Relaxed structures: CuInS2

In CuInS2, one In atom in 8 was replaced by Cr, Se or Pd. All runs used one cell of 32 atoms, in which the atoms and the lattice relaxed.

CuInS2 (I-42d), relaxed in HSEsol:
{"group": "I-42d", "cell": {"a": 5.484, "c": 11.058}, "sites": [["Cu", "4a", 0, 0, 0], ["In", "4b", 0, 0, 0.5], ["S", "8d", 0.2259, 0.75, 0.125]]}

Cr substituting for In in CuInS2 (I-42d), 1 in 8, spin-polarized, relaxed in r2SCAN:
{"group": "I-4", "cell": {"a": 7.801, "c": 21.945}, "sites": [["Cr", "2b", 0, 0, 0.5], ["Cu", "4e", 0, 0, 0.2478], ["Cu", "4f", 0, 0.5, 0.0012], ["Cu", "8g", 0.242, 0.249, 0.377], ["In", "2a", 0, 0, 0], ["In", "2c", 0, 0.5, 0.25], ["In", "2d", 0, 0.5, 0.75], ["In", "8g", 0.2431, 0.7523, 0.3775], ["S", "8g", 0.0138, 0.7616, 0.1856], ["S", "8g", 0.0141, 0.7664, 0.6877], ["S", "8g", 0.0143, 0.2642, 0.9371], ["S", "8g", 0.0156, 0.2541, 0.4431]]}

Cr substituting for In in CuInS2 (I-42d), 1 in 8, spin-polarized, relaxed in PBEsol:
{"group": "I-4", "cell": {"a": 7.733, "c": 21.77}, "sites": [["Cr", "2b", 0, 0, 0.5], ["Cu", "4e", 0, 0, 0.247], ["Cu", "4f", 0, 0.5, 0.0016], ["Cu", "8g", 0.2422, 0.2475, 0.3772], ["In", "2a", 0, 0, 0], ["In", "2c", 0, 0.5, 0.25], ["In", "2d", 0, 0.5, 0.75], ["In", "8g", 0.2428, 0.7532, 0.3776], ["S", "8g", 0.0165, 0.267, 0.9373], ["S", "8g", 0.0165, 0.7695, 0.688], ["S", "8g", 0.0165, 0.7631, 0.1849], ["S", "8g", 0.0179, 0.2512, 0.4442]]}

Cr substituting for In in CuInS2 (I-42d), 1 in 8, spin-polarized, relaxed in HSEsol:
{"group": "I-4", "cell": {"a": 7.746, "c": 21.809}, "sites": [["Cr", "2b", 0, 0, 0.5], ["Cu", "4e", 0, 0, 0.2478], ["Cu", "4f", 0, 0.5, 0], ["Cu", "8g", 0.2418, 0.2487, 0.3768], ["In", "2a", 0, 0, 0], ["In", "2c", 0, 0.5, 0.25], ["In", "2d", 0, 0.5, 0.75], ["In", "8g", 0.2436, 0.7519, 0.3773], ["S", "8g", 0.0119, 0.7595, 0.1856], ["S", "8g", 0.0121, 0.7645, 0.6876], ["S", "8g", 0.0127, 0.2617, 0.9369], ["S", "8g", 0.0132, 0.2544, 0.4434]]}

Cr substituting for In in CuInS2 (I-42d), 1 in 8, spin-polarized, relaxed in HSE06:
{"group": "I-4", "cell": {"a": 7.842, "c": 22.075}, "sites": [["Cr", "2b", 0, 0, 0.5], ["Cu", "4e", 0, 0, 0.2482], ["Cu", "4f", 0, 0.5, 0.0004], ["Cu", "8g", 0.2418, 0.249, 0.3769], ["In", "2a", 0, 0, 0], ["In", "2c", 0, 0.5, 0.25], ["In", "2d", 0, 0.5, 0.75], ["In", "8g", 0.2441, 0.7515, 0.3772], ["S", "8g", 0.0105, 0.7627, 0.6874], ["S", "8g", 0.0105, 0.7583, 0.1858], ["S", "8g", 0.0112, 0.2602, 0.937], ["S", "8g", 0.0114, 0.2539, 0.443]]}

Se substituting for In in CuInS2 (I-42d), 1 in 8, spin-polarized, relaxed in r2SCAN:
32
Lattice="-5.5299 -5.5346 -0.0121 5.5332 -5.5379 0.0186 0.0322 -5.5427 11.1386" pbc="T T T"
In -2.759 -8.315 0.047
Cu 0.039 -5.554 0.035
In -2.763 -2.787 0.016
S -4.429 -7.001 1.317
S -1.208 -9.698 1.419
S 1.255 -6.93 1.441
S -1.139 -4.122 1.372
Se -3.131 -5.1 2.331
In 2.781 -5.53 2.832
Cu 0.052 -2.819 2.82
Cu -0.023 -8.271 2.915
S -1.403 -7.126 4.214
S 4.188 -7.067 4.212
S 1.378 -9.406 4.28
S 1.404 -4.029 4.252
In -0.04 -5.621 5.545
In 0.055 -11.073 5.579
Cu -2.666 -8.3 5.615
Cu 2.788 -8.28 5.64
S 1.555 -12.479 6.986
S -1.504 -9.734 7.011
S 4.02 -9.696 6.982
S 1.561 -6.899 7.016
Cu 2.765 -11.065 8.345
In 0.023 -13.867 8.378
Cu -2.733 -11.086 8.412
In 0.036 -8.318 8.371
S -1.414 -6.784 9.693
S -1.342 -12.321 9.79
S -4.141 -9.863 9.772
S 1.422 -9.851 9.771
Cu -0.05 -5.611 11.102

Se substituting for In in CuInS2 (I-42d), 1 in 8, spin-polarized, relaxed in PBEsol:
32
Lattice="-5.502 -5.5035 -0.0042 5.5007 -5.5022 0.0042 0.0077 -5.5029 10.9794" pbc="T T T"
Cu 0.044 -5.533 0.024
In -2.73 -2.788 0.032
In -2.74 -8.253 0.053
S -1.181 -9.646 1.394
S -4.408 -6.956 1.354
S 1.223 -6.906 1.41
S -1.097 -4.121 1.371
Se -3.119 -5.077 2.366
Cu -0.051 -8.22 2.843
In 2.754 -5.498 2.776
Cu 0.032 -2.809 2.802
S 4.146 -7.053 4.147
S -1.452 -7.04 4.074
S 1.334 -9.342 4.2
S 1.395 -3.981 4.192
In -0.072 -5.579 5.439
In 0.025 -11.014 5.516
Cu -2.685 -8.219 5.497
Cu 2.753 -8.231 5.542
S 1.562 -12.397 6.891
S -1.545 -9.644 6.888
S 3.955 -9.636 6.872
S 1.542 -6.855 6.889
Cu 2.74 -10.989 8.238
In 0.015 -8.261 8.247
In 0.007 -13.783 8.255
Cu -2.741 -11.011 8.262
S -1.361 -12.215 9.634
S -4.127 -9.833 9.639
S 1.394 -9.802 9.636
S -1.409 -6.718 9.58
Cu -0.036 -5.569 10.967

Pd substituting for In in CuInS2 (I-42d), 1 in 8, relaxed in r2SCAN:
{"group": "I-4", "cell": {"a": 7.824, "c": 21.796}, "sites": [["Cu", "4e", 0, 0, 0.2485], ["Cu", "4f", 0, 0.5, 0.0028], ["Cu", "8g", 0.2414, 0.2519, 0.3769], ["In", "2a", 0, 0, 0], ["In", "2c", 0, 0.5, 0.25], ["In", "2d", 0, 0.5, 0.75], ["In", "8g", 0.2384, 0.7523, 0.3788], ["Pd", "2b", 0, 0, 0.5], ["S", "8g", 0.0126, 0.7629, 0.1859], ["S", "8g", 0.0128, 0.2643, 0.937], ["S", "8g", 0.0142, 0.7661, 0.687], ["S", "8g", 0.0203, 0.2591, 0.4434]]}

Pd substituting for In in CuInS2 (I-42d), 1 in 8, relaxed in PBEsol:
{"group": "I-4", "cell": {"a": 7.763, "c": 21.617}, "sites": [["Cu", "4e", 0, 0, 0.2482], ["Cu", "4f", 0, 0.5, 0.0023], ["Cu", "8g", 0.2427, 0.2507, 0.3769], ["In", "2a", 0, 0, 0], ["In", "2c", 0, 0.5, 0.25], ["In", "2d", 0, 0.5, 0.75], ["In", "8g", 0.2377, 0.7521, 0.3789], ["Pd", "2b", 0, 0, 0.5], ["S", "8g", 0.0147, 0.2668, 0.937], ["S", "8g", 0.0153, 0.7649, 0.1856], ["S", "8g", 0.0164, 0.7687, 0.6871], ["S", "8g", 0.0227, 0.2584, 0.4441]]}
